Relaxed structures from a DFT study of SiGe (F-43m) with Al on 3.7% of the Ge sites (8.7×10²⁰ cm⁻³); ordered alloy, periodic array of neutral dopants, at the undoped r2SCAN lattice

They can include metastable forms, forms that only their symmetry keeps from distorting, and reference structures, such as a clean host or a free molecule. Many lattices were held, and may come from another functional.

A doped cell (AlGe26Si27), relaxed in r2SCAN on the undoped crystal's lattice:
{"group": "F-43m", "cell": {"a": 16.64}, "sites": [["Al", "4a", 0, 0, 0], ["Ge", "16e", 0.1665, 0.1665, 0.3335], ["Ge", "16e", 0.1667, 0.1667, 0.6667], ["Ge", "24f", 0, 0, 0.3331], ["Ge", "48h", 0.0009, 0.1667, 0.8333], ["Si", "4c", 0.25, 0.25, 0.25], ["Si", "16e", 0.0833, 0.0833, 0.5833], ["Si", "16e", 0.0837, 0.0837, 0.9163], ["Si", "24g", 0.083, 0.25, 0.75], ["Si", "48h", 0.0833, 0.0833, 0.2496]]}
